NbW2Re (P4mm)

NbW2Re was derived from NbW2Mo (P4mm; itself made from W by substitution) by replacing Mo by Re.

We optimised the atoms and lattice with plane-wave PBEsol in VASP, keeping the symmetry. For comparison we relaxed it with the machine-learned potential PET-OMat-S.

Computing times, on virtual CPUs of a shared server
Method | k-points | One run
PBEsol (VASP) | 12×12×6 | 79 s on 1 CPU
PET-OMat-S | n/a | under 1 s on 1 CPU
One run is the wall time to compute the 4-atom cell from scratch, at fixed geometry with those k-points, plus any analysis of its bands, orbitals and charges, which differs between methods.

The density of states is a broadened average over interpolated bands, and can be 20% or more from the value at the Fermi level itself. The Fermi velocity is from interpolated bands, which at times puts it 10 to 20% too low.

data_NbW2Re
_symmetry_space_group_name_H-M 'P4mm'
_symmetry_Int_Tables_number 99
_cell_length_a 3.158
_cell_length_b 3.158
_cell_length_c 6.346
_cell_angle_alpha 90
_cell_angle_beta 90
_cell_angle_gamma 90
loop_
_atom_site_label
_atom_site_fract_x
_atom_site_fract_y
_atom_site_fract_z
Nb1 0.5 0.5 0.7487
Re1 0 0 0.4964
W1 0 0 0.0049
W2 0.5 0.5 0.25

Property | PBEsol | PET-OMat-S
Formation energy (eV/atom) | −0.086 | −0.084
Volume per atom (Å³) | 15.83 | 16.37
Bulk modulus (GPa) | 304 | 275
Density of states at E_F (states/eV per atom) | 0.50 | n/a
Shear modulus (GPa) | 139 | 129
Debye temperature from elasticity (K) | 379 | 367
Highest phonon at Γ (cm⁻¹) | 245 | 244
Mean Fermi velocity (10⁵ m/s) | 4.5 | n/a

It has no band gap in PBEsol, and the states at the Fermi level are mainly W d and Re d. With 15×15×8 k-points in place of 12×12×6, PBEsol gives a mean Fermi velocity of 4.9 × 10⁵ m/s.

At 0 K, PBEsol finds no imaginary vibration at the zone centre.